MnFe2Pd4Co5 (Pmm2)

MnFe2Pd4Co5 was built from MnFe2Pd4Ni5 (Pmm2; itself made from Ni3Fe by substitution) by replacing Ni by Co.

We optimised the atoms and lattice with plane-wave PBEsol in VASP, keeping the symmetry. For comparison we relaxed it with the machine-learned potential SevenNet-l3i5.

Computing times, on virtual CPUs of a shared server
Method | k-points | One run
PBEsol (VASP) | 8×8×3 | 2.8 min on 16 CPUs
SevenNet-l3i5 | n/a | under 1 s on 1 CPU
One run is the wall time to compute the 12-atom cell from scratch, at fixed geometry with those k-points, plus any analysis of its bands, orbitals and charges, which differs between methods.

The density of states is a broadened average over interpolated bands, and can be 20% or more from the value at the Fermi level itself. The formation energy's elemental references include antiferromagnetic fcc Mn. The spins were started parallel, and another order may lie lower.

The crystal is orthorhombic (Pmm2). Its primitive cell in POSCAR format:
MnFe2Pd4Co5
1.0
3.6989 0 0
0 3.7067 0
0 0 10.7102
Mn Fe Co Pd
1 2 5 4
Direct
0 0 0.004
0 0 0.3096
0 0 0.6779
0 0.5 0.1565
0.5 0.5 0.0081
0.5 0 0.1571
0 0.5 0.838
0.5 0.5 0.6771
0 0.5 0.5051
0.5 0.5 0.3201
0.5 0 0.5058
0.5 0 0.8408

Formation energy (eV/atom): PBEsol gives 0.035, SevenNet-l3i5 gives −0.017
Spin moment per atom (μB): PBEsol gives 1.51
Volume per atom (Å³): PBEsol gives 12.24, SevenNet-l3i5 gives 12.87
Density of states within 0.4 eV of E_F (states/eV per atom): PBEsol gives 1.02

It has no band gap in PBEsol.

At 0 K, SevenNet-l3i5 finds it unstable, with imaginary vibration at the zone centre (down to 34i cm⁻¹). In PBEsol it is unstable against its elements.